Relaxed structures: GeTe

A uniaxial stress strained GeTe along [1-100]. Positive strain is tensile. The atoms and the rest of the lattice relaxed, so that the only stress is the imposed one.

GeTe (R3m), -1% uniaxial strain along [1-100], relaxed in r2SCAN (VASP):
{"group": "Cm", "cell": {"a": 7.179, "b": 4.199, "c": 4.386, "beta": 122.62}, "sites": [["Ge", "2a", 0.0083, 0, 0.0228], ["Te", "2a", 0.4708, 0, 0.4142]]}

GeTe (R3m), -1% uniaxial strain along [1-100], relaxed in PBEsol (Quantum ESPRESSO):
{"group": "Cm", "cell": {"a": 7.134, "b": 4.17, "c": 4.226, "beta": 123.87}, "sites": [["Ge", "2a", 0.0024, 0, 0.0056], ["Te", "2a", 0.4766, 0, 0.4314]]}

GeTe (R3m), -1% uniaxial strain along [1-100], relaxed in PBE (SIESTA):
{"group": "Cm", "cell": {"a": 7.317, "b": 4.276, "c": 4.442, "beta": 122.91}, "sites": [["Ge", "2a", 0.0067, 0, 0.0194], ["Te", "2a", 0.4723, 0, 0.4176]]}

GeTe (R3m), -2% uniaxial strain along [1-100], relaxed in r2SCAN (VASP):
{"group": "Cm", "cell": {"a": 7.107, "b": 4.21, "c": 4.374, "beta": 121.92}, "sites": [["Ge", "2a", 0.0088, 0, 0.0232], ["Te", "2a", 0.4702, 0, 0.4138]]}

GeTe (R3m), -2% uniaxial strain along [1-100], relaxed in PBEsol (Quantum ESPRESSO):
{"group": "Cm", "cell": {"a": 7.062, "b": 4.181, "c": 4.213, "beta": 123.24}, "sites": [["Ge", "2a", 0.0029, 0, 0.0062], ["Te", "2a", 0.4761, 0, 0.4308]]}

GeTe (R3m), -2% uniaxial strain along [1-100], relaxed in PBE (SIESTA):
{"group": "Cm", "cell": {"a": 7.244, "b": 4.286, "c": 4.414, "beta": 122.3}, "sites": [["Ge", "2a", 0.0074, 0, 0.0188], ["Te", "2a", 0.4716, 0, 0.4182]]}

GeTe (R3m), -3% uniaxial strain along [1-100], relaxed in r2SCAN (VASP):
{"group": "Cm", "cell": {"a": 7.035, "b": 4.222, "c": 4.364, "beta": 121.19}, "sites": [["Ge", "2a", 0.0093, 0, 0.0237], ["Te", "2a", 0.4697, 0, 0.4133]]}

GeTe (R3m), -3% uniaxial strain along [1-100], relaxed in PBEsol (Quantum ESPRESSO):
{"group": "Cm", "cell": {"a": 6.99, "b": 4.192, "c": 4.199, "beta": 122.61}, "sites": [["Ge", "2a", 0.0031, 0, 0.0064], ["Te", "2a", 0.4759, 0, 0.4306]]}

GeTe (R3m), -3% uniaxial strain along [1-100], relaxed in SCAN (GPAW):
{"group": "Cm", "cell": {"a": 7.004, "b": 4.199, "c": 4.214, "beta": 122.56}, "sites": [["Ge", "2a", 0.0037, 0, 0.0072], ["Te", "2a", 0.4753, 0, 0.4298]]}

GeTe (R3m), -3% uniaxial strain along [1-100], relaxed in PBE (SIESTA):
{"group": "Cm", "cell": {"a": 7.17, "b": 4.302, "c": 4.416, "beta": 121.54}, "sites": [["Ge", "2a", 0.0079, 0, 0.0202], ["Te", "2a", 0.4711, 0, 0.4168]]}

GeTe (R3m), -3% uniaxial strain along [1-100], other dimensions held, relaxed in r2SCAN (VASP):
{"group": "Cm", "cell": {"a": 7.034, "b": 4.187, "c": 4.361, "beta": 122.53}, "sites": [["Ge", "2a", 0.0057, 0, 0.0198], ["Te", "2a", 0.4733, 0, 0.4172]]}

GeTe (R3m), -3% uniaxial strain along [1-100], other dimensions held, relaxed in PBEsol (Quantum ESPRESSO):
{"group": "Cm", "cell": {"a": 6.99, "b": 4.16, "c": 4.201, "beta": 123.68}, "sites": [["Ge", "2a", 0.4998, 0.5, 0.0028], ["Te", "2a", 0.4792, 0, 0.4342]]}

GeTe (R3m), -3% uniaxial strain along [1-100], other dimensions held, relaxed in PBE (SIESTA):
{"group": "Cm", "cell": {"a": 7.169, "b": 4.267, "c": 4.423, "beta": 122.7}, "sites": [["Ge", "2a", 0.0048, 0, 0.0167], ["Te", "2a", 0.4742, 0, 0.4203]]}
